Crystal record: Li3PTe4 (Pmn21)

Li3PTe4 was derived from Cu3PSe4 (Pmn21) by replacing Cu by Li, then replacing Se by Te.

Our DFT code relaxed the cell in PBEsol, with our DFT code's soft PAW datasets, plane waves to 420 eV, Gaussian smearing of 0.02 eV. That geometry also served for the hybrid HSE06 (VASP). A copy was also relaxed with the machine-learned potential PET-OMat-S.

Computing times, on virtual CPUs of a shared AMD EPYC server
Method | k-points | One run
PBEsol (our DFT code) | 3×4×4 | 61 s on 1 CPU
r2SCAN (our DFT code) | 3×4×4 | 80 s on 1 CPU
HSE06 (VASP) | 2×2×2 | not given
DD-r2SCANH (VASP) | 2×2×2 | not given
PET-OMat-S | n/a | under 1 s on 1 CPU
One run is the wall time to compute the 16-atom cell from scratch, at fixed geometry with those k-points, plus any analysis of its bands, orbitals and charges, which differs between methods. One run of DD-r2SCANH (VASP) leaves out the run for its permittivity.

Spin-orbit coupling is left out of the properties listed below, though the crystal holds Te. The formation energy's elemental references include orthorhombic P.

Property | Method and value
Band gap (eV) | PBEsol gives 0.91, HSE06 gives 1.71
Formation energy (eV/atom) | PBEsol gives −0.439, PET-OMat-S gives −0.489
Volume per atom (Å³) | PBEsol gives 28.46, PET-OMat-S gives 30.23
Bulk modulus (GPa) | PET-OMat-S gives 19

In PBEsol the gap is indirect; the valence edge is mainly Te p; the conduction edge is mainly Te p. Local-orbital BLYP in the program SIESTA disagrees on the volume per atom, giving 32.76 Å³.

At 0 K, PBEsol finds a vibration that is very soft or unstable, though r2SCAN in our DFT code finds no imaginary vibration at the zone centre.

data_Li3PTe4
_symmetry_space_group_name_H-M 'Pmn21'
_symmetry_Int_Tables_number 31
_cell_length_a 8.799
_cell_length_b 7.228
_cell_length_c 7.159
_cell_angle_alpha 90
_cell_angle_beta 90
_cell_angle_gamma 90
loop_
_atom_site_label
_atom_site_fract_x
_atom_site_fract_y
_atom_site_fract_z
P1 0 0.1997 0.4999
Li1 0 0.8561 0.98
Li2 0.2633 0.2861 0.0263
Te1 0 0.8835 0.3744
Te2 0 0.2208 0.8467
Te3 0.2314 0.3622 0.3945